Relaxed structures: Pd5CuSe8

One point defect at a time was put into Pd5CuSe8: Se vacancy (next to 4 Pd); Pd vacancy (6-fold site); Cu-on-Pd antisite (6-fold site). The perfect cell has 28 atoms. Its lattice was held, and the atoms relaxed.

Pd5CuSe8 (I-4m2), relaxed in r2SCAN:
{"group": "I-4m2", "cell": {"a": 7.429, "c": 10.506}, "sites": [["Cu", "2a", 0, 0, 0], ["Pd", "2d", 0, 0.5, 0.75], ["Pd", "8i", 0, 0.2496, 0.3752], ["Se", "8i", 0, 0.2293, 0.6145], ["Se", "8i", 0, 0.2653, 0.1329]]}

Pd5CuSe8 (I-4m2), relaxed in PBEsol:
{"group": "I-4m2", "cell": {"a": 7.363, "c": 10.413}, "sites": [["Cu", "2a", 0, 0, 0], ["Pd", "2d", 0, 0.5, 0.75], ["Pd", "8i", 0, 0.25, 0.375], ["Se", "8i", 0, 0.2292, 0.6143], ["Se", "8i", 0, 0.2655, 0.1329]]}

A neutral Se vacancy (next to 4 Pd) in Pd5CuSe8 (I-4m2), 28-atom cell, relaxed in r2SCAN:
27
Lattice="0 -5.253 -5.253 0 -5.253 5.253 -10.506 0 0" pbc="T T T"
Se -9.048 -3.868 -3.864
Pd -2.652 -2.63 -2.623
Se -3.881 -6.694 -1.39
Se -9.048 -1.389 -1.385
Pd -1.324 -6.587 -1.289
Pd -9.175 -3.949 -1.304
Se -6.636 -3.936 -1.317
Se -9.313 -6.469 -1.187
Se -1.207 -4.055 -1.198
Cu -5.226 -5.265 0.012
Cu -10.485 -0.031 0.031
Se -6.439 -1.133 1.133
Se -4.079 -9.291 1.163
Se -1.207 -6.477 1.224
Se -9.313 -4.066 1.216
Pd -6.529 -9.182 1.313
Pd -9.193 -6.579 1.326
Pd -1.324 -3.964 1.334
Pd -3.944 -1.297 1.297
Se -6.637 -6.663 1.41
Se -3.881 -3.863 1.441
Se -1.401 -1.417 1.417
Pd -8.062 -2.391 2.391
Pd -6.529 -6.566 3.929
Se -1.319 -3.885 3.885
Se -4.079 -6.416 4.038
Pd -3.949 -3.958 3.958

A neutral Se vacancy (next to 4 Pd) in Pd5CuSe8 (I-4m2), 28-atom cell, relaxed in PBEsol:
27
Lattice="0 -5.2063 -5.2063 0 -5.2063 5.2063 -10.4127 0 0" pbc="T T T"
Pd -2.62 -2.618 -2.588
Se -3.855 -6.645 -1.374
Pd -1.324 -6.538 -1.27
Pd -9.09 -3.904 -1.302
Se -6.572 -3.867 -1.339
Se -9.241 -6.403 -1.177
Se -1.191 -4.029 -1.177
Cu -5.182 -5.204 -0.003
Cu -10.393 -0.04 0.04
Se -6.378 -1.121 1.121
Se -4.026 -9.217 1.169
Se -1.196 -6.426 1.219
Se -9.241 -4.029 1.197
Pd -6.458 -9.094 1.285
Pd -9.108 -6.521 1.315
Pd -1.324 -3.936 1.332
Pd -3.902 -1.297 1.297
Se -8.957 -9.038 1.369
Se -6.573 -6.594 1.388
Se -3.855 -3.832 1.438
Se -1.389 -1.416 1.416
Pd -8.018 -2.342 2.342
Se -8.957 -6.575 3.831
Pd -6.458 -6.492 3.888
Pd -3.917 -3.935 3.935
Se -1.336 -3.861 3.861
Se -4.026 -6.375 4.011

A neutral Pd vacancy (6-fold site) in Pd5CuSe8 (I-4m2), 28-atom cell, relaxed in r2SCAN:
27
Lattice="0 -5.253 -5.253 0 -5.253 5.253 -10.506 0 0" pbc="T T T"
Se -4.005 -4.126 -4.034
Pd -6.51 -4.017 -3.887
Se -3.921 -6.625 -1.465
Pd -1.38 -6.509 -1.395
Se -1.235 -3.981 -1.272
Pd -9.194 -3.937 -1.316
Se -6.616 -3.924 -1.329
Se -9.336 -6.451 -1.224
Pd -6.51 -1.366 -1.236
Se -4.005 -1.219 -1.127
Cu -10.468 -0.03 0.03
Cu -5.132 -5.383 0.13
Se -1.233 -6.401 1.148
Se -9.336 -4.029 1.198
Pd -9.202 -6.547 1.294
Pd -1.38 -3.858 1.257
Se -6.363 -1.287 1.287
Se -1.471 -1.315 1.315
Se -9.076 -9.098 1.391
Se -6.639 -6.702 1.449
Se -3.921 -3.788 1.372
Pd -2.706 -7.806 2.553
Pd -7.873 -2.639 2.639
Se -9.076 -6.644 3.845
Se -1.418 -3.798 3.798
Pd -3.944 -3.923 3.923
Se -6.445 -4.101 4.101

A neutral Pd vacancy (6-fold site) in Pd5CuSe8 (I-4m2), 28-atom cell, relaxed in PBEsol:
27
Lattice="0 -5.2063 -5.2063 0 -5.2063 5.2063 -10.4127 0 0" pbc="T T T"
Se -3.931 -4.127 -3.995
Pd -6.431 -4.015 -3.827
Se -3.919 -6.556 -1.486
Pd -1.389 -6.431 -1.418
Pd -9.108 -3.901 -1.305
Se -6.552 -3.908 -1.299
Se -1.228 -3.927 -1.28
Se -9.27 -6.397 -1.217
Pd -6.431 -1.379 -1.191
Se -3.931 -1.212 -1.079
Cu -10.386 0 0
Cu -5.112 -5.34 0.134
Se -1.23 -6.317 1.111
Se -9.27 -3.989 1.19
Pd -1.389 -3.788 1.225
Pd -9.119 -6.493 1.287
Se -6.248 -1.326 1.326
Se -1.521 -1.259 1.259
Se -8.977 -9.021 1.379
Se -3.919 -3.721 1.35
Se -6.577 -6.672 1.466
Pd -2.671 -7.718 2.512
Pd -7.806 -2.642 2.642
Se -1.406 -3.743 3.743
Se -8.977 -6.585 3.815
Pd -3.904 -3.885 3.885
Se -6.379 -4.088 4.088

A neutral Cu-on-Pd antisite (6-fold site) in Pd5CuSe8 (I-4m2), 28-atom cell, relaxed in r2SCAN:
28
Lattice="0 -5.253 -5.253 0 -5.253 5.253 -10.506 0 0" pbc="T T T"
Se -4.044 -4.083 -4.04
Pd -6.556 -3.952 -3.935
Se -3.87 -6.647 -1.414
Se -6.644 -3.871 -1.382
Pd -1.324 -6.553 -1.326
Pd -9.197 -3.94 -1.313
Pd -6.556 -1.318 -1.301
Se -9.311 -6.454 -1.21
Se -1.211 -4.034 -1.219
Se -4.044 -1.213 -1.17
Cu -5.215 -5.28 0.027
Cu -10.498 -0.005 0.005
Se -1.212 -6.448 1.195
Se -9.311 -4.043 1.201
Se -6.439 -1.215 1.215
Pd -9.194 -6.557 1.304
Pd -1.324 -3.927 1.3
Cu -3.933 -1.328 1.328
Se -9.102 -9.103 1.391
Se -6.641 -6.656 1.403
Se -3.87 -3.839 1.394
Se -1.405 -1.377 1.377
Pd -2.659 -7.861 2.608
Pd -7.879 -2.624 2.624
Se -9.102 -6.644 3.85
Se -1.399 -3.847 3.847
Pd -3.943 -3.944 3.944
Se -6.455 -4.055 4.055

A neutral Cu-on-Pd antisite (6-fold site) in Pd5CuSe8 (I-4m2), 28-atom cell, relaxed in PBEsol:
28
Lattice="0 -5.2063 -5.2063 0 -5.2063 5.2063 -10.4127 0 0" pbc="T T T"
Se -4.004 -4.052 -4.003
Pd -6.498 -3.918 -3.896
Se -3.839 -6.588 -1.408
Se -6.586 -3.837 -1.369
Pd -1.318 -6.497 -1.32
Pd -9.113 -3.903 -1.303
Pd -6.498 -1.31 -1.288
Se -9.232 -6.398 -1.2
Se -1.199 -3.998 -1.208
Se -4.004 -1.203 -1.154
Cu -5.176 -5.232 0.025
Cu -10.405 -0.001 0.001
Se -1.202 -6.387 1.181
Se -9.232 -4.006 1.192
Se -6.367 -1.208 1.208
Pd -9.111 -6.501 1.295
Pd -1.318 -3.887 1.29
Cu -3.893 -1.317 1.317
Se -9.018 -9.022 1.38
Se -6.585 -6.601 1.394
Se -3.839 -3.798 1.382
Se -1.405 -1.361 1.361
Pd -2.63 -7.792 2.585
Pd -7.807 -2.601 2.601
Se -9.018 -6.586 3.815
Se -1.387 -3.812 3.812
Pd -3.904 -3.907 3.907
Se -6.397 -4.021 4.021
